Relaxed structures: Cd3HgS3Se

In Cd3HgS3Se, one Cd atom in 12 (site 2 of 3) was replaced by Al or Sb. All runs used one cell of 32 atoms, in which the atoms and the lattice relaxed.

Al substituting for Cd (site 2 of 3) in Cd3HgS3Se (P3m1), 1 in 12, relaxed in PBE (VASP):
{"group": "P3m1", "cell": {"a": 8.495, "c": 13.894}, "sites": [["Al", "1a", 0, 0, 0.0072], ["Cd", "1a", 0, 0, 0.4867], ["Cd", "1c", "2/3", "1/3", 0.2538], ["Cd", "3d", 0.0035, 0.5018, 0.4921], ["Cd", "3d", 0.1679, 0.3357, 0.2444], ["Cd", "3d", 0.5066, 0.0132, 0.0049], ["Hg", "1c", "2/3", "1/3", 0.7404], ["Hg", "3d", 0.1616, 0.3232, 0.7644], ["S", "1a", 0, 0, 0.1739], ["S", "1c", "2/3", "1/3", 0.4378], ["S", "1c", "2/3", "1/3", 0.9353], ["S", "3d", 0.1514, 0.3029, 0.9558], ["S", "3d", 0.1665, 0.3329, 0.4291], ["S", "3d", 0.5015, 0.003, 0.1887], ["Se", "1a", 0, 0, 0.6806], ["Se", "3d", 0.0108, 0.5054, 0.6872]]}

Sb substituting for Cd (site 2 of 3) in Cd3HgS3Se (P3m1), 1 in 12, relaxed in PBE (VASP):
{"group": "P3m1", "cell": {"a": 8.623, "c": 13.87}, "sites": [["Cd", "1a", 0, 0, 0.4932], ["Cd", "1c", "2/3", "1/3", 0.2507], ["Cd", "3d", 0.0005, 0.5003, 0.4889], ["Cd", "3d", 0.1687, 0.3374, 0.2482], ["Cd", "3d", 0.5026, 0.0052, 0.0086], ["Hg", "1c", "2/3", "1/3", 0.7613], ["Hg", "3d", 0.1695, 0.339, 0.7512], ["S", "1a", 0, 0, 0.1821], ["S", "1c", "2/3", "1/3", 0.4353], ["S", "1c", "2/3", "1/3", 0.9496], ["S", "3d", 0.1656, 0.3312, 0.4335], ["S", "3d", 0.1754, 0.3507, 0.9463], ["S", "3d", 0.5007, 0.0015, 0.193], ["Sb", "1a", 0, 0, 0.9925], ["Se", "1a", 0, 0, 0.6892], ["Se", "3d", 0.5022, 0.0044, 0.6844]]}
